Relaxed structures: PbSiC2

Biaxial strain was applied to PbSiC2 in the (0001) plane. Positive strain is tensile. Indices refer to the conventional cell of the ordered crystal (R3m). The atoms and the rest of the lattice relaxed, so that the only stress is the imposed one.

PbSiC2 (R3m), -1% biaxial strain in the (0001) plane, relaxed in PBE (VASP):
{"group": "R3m", "cell": {"a": 3.384, "c": 17.095}, "sites": [["C", "3a", 0, 0, 0.015], ["C", "3a", 0, 0, 0.488], ["Pb", "3a", 0, 0, 0.6242], ["Si", "3a", 0, 0, 0.1227]]}

PbSiC2 (R3m), -2% biaxial strain in the (0001) plane, relaxed in PBE (VASP):
{"group": "R3m", "cell": {"a": 3.35, "c": 17.154}, "sites": [["C", "3a", 0, 0, 0.5119], ["C", "3a", 0, 0, 0.9845], ["Pb", "3a", 0, 0, 0.3762], ["Si", "3a", 0, 0, 0.8773]]}

PbSiC2 (R3m), -3% biaxial strain in the (0001) plane, relaxed in PBE (VASP):
{"group": "R3m", "cell": {"a": 3.316, "c": 17.214}, "sites": [["C", "3a", 0, 0, 0.0159], ["C", "3a", 0, 0, 0.4882], ["Pb", "3a", 0, 0, 0.6232], ["Si", "3a", 0, 0, 0.1226]]}

PbSiC2 (R3m), -3% biaxial strain in the (0001) plane, other dimensions held, relaxed in PBE (VASP):
{"group": "R3m", "cell": {"a": 3.316, "c": 17.039}, "sites": [["C", "3a", 0, 0, 0.0156], ["C", "3a", 0, 0, 0.4882], ["Pb", "3a", 0, 0, 0.6233], ["Si", "3a", 0, 0, 0.1228]]}
